Computed properties of SrYF5 (Immm)

This crystal was modelled from SrScF5 (Immm) by replacing Sc by Y.

HSE06: hybrid DFT (VASP), gave the structure
r2SCAN: meta-GGA DFT (VASP), relaxed for itself
PET-MAD-S 1.6: machine-learned potential, relaxed for itself
PBEsol: plane-wave DFT (GPAW), relaxed for itself

Computing times, on virtual CPUs of a shared AMD EPYC server
Method | k-points | One run
HSE06 (VASP) | 3×3×3 | not given
PBEsol (GPAW) | 7×7×7 | 6.3 min on 2 CPUs
r2SCAN (VASP) | 7×7×7 | not given
HSE06+BSE (VASP) | 5×5×5 | not given
PET-MAD-S 1.6 | n/a | under 1 s on 1 CPU
One run is the wall time to compute the 7-atom cell from scratch, at fixed geometry with those k-points, plus any analysis of its bands, orbitals and charges, which differs between methods. Semilocal runs correct the energies, forces and stresses of HSE06 (VASP) for a coarse k-mesh, and a single run's time leaves them out. The time of a method with +BSE in its name includes its semilocal bands and screening, but not the run whose gap it borrows.

A machine-learned potential finds that this structure, once disturbed, distorts and gains at least 17 meV per atom. The HSE06 k-mesh is coarse, which can put its gap about 0.1 eV off.

data_SrYF5
_symmetry_space_group_name_H-M 'Immm'
_symmetry_Int_Tables_number 71
_cell_length_a 4.295
_cell_length_b 7.22
_cell_length_c 8.985
_cell_angle_alpha 90
_cell_angle_beta 90
_cell_angle_gamma 90
loop_
_atom_site_label
_atom_site_fract_x
_atom_site_fract_y
_atom_site_fract_z
F1 0 0.5 0
F2 0.5 0.1965 0
F3 0 0 0.2616
Y1 0 0 0.5
Sr1 0 0 0

Sr has 6 F at 2.35 to 2.57 Å; Y has 6 F at 2.14 to 2.19 Å.

Band gap (eV): HSE06 gives 8.49, r2SCAN gives 7.14, PBEsol gives 6.49
Formation energy (eV/atom): HSE06 gives −4.168, r2SCAN gives −4.263, PET-MAD-S 1.6 gives −4.262, PBEsol gives −3.964
Volume per atom (Å³): HSE06 gives 19.90, r2SCAN gives 19.75, PET-MAD-S 1.6 gives 19.70, PBEsol gives 19.45
Bulk modulus (GPa): PET-MAD-S 1.6 gives 60
Harmonic-mean electron mass (m_e): r2SCAN gives 0.628, PBEsol gives 0.619

In HSE06 the gap is direct; the valence edge is mainly F p; the conduction edge is mainly F s, Sr s and Y s. Excitons were added by the Bethe-Salpeter equation (HSE06+BSE, in VASP), on PBEsol bands moved rigidly to the gap of HSE06. In tests, such excitons' binding energies lay up to 35% above those of published calculations. The ions are held still. In a polar crystal their screening weakens the real binding, at times severalfold if it is well under 1 eV. The equation's k-mesh and limited bands can put its refractive index 5% off, or 10% near the absorption edge. HSE06's gap is often 1 to 3 eV too narrow in a wide-gap crystal, and about 1 eV in a thin film, which puts the excitons too low by as much, and an index up to 15% too high. In HSE06+BSE, the lowest direct exciton's binding energy is 1.66 eV, the lowest bright exciton's energy is 7.04 eV and the mean refractive index at 589 nm is 1.46. The binding energy counts from the smallest direct gap, and that exciton is dark or weak.

At 0 K, PET-MAD-S 1.6 finds it unstable, with imaginary vibration at the zone centre (down to 67i cm⁻¹).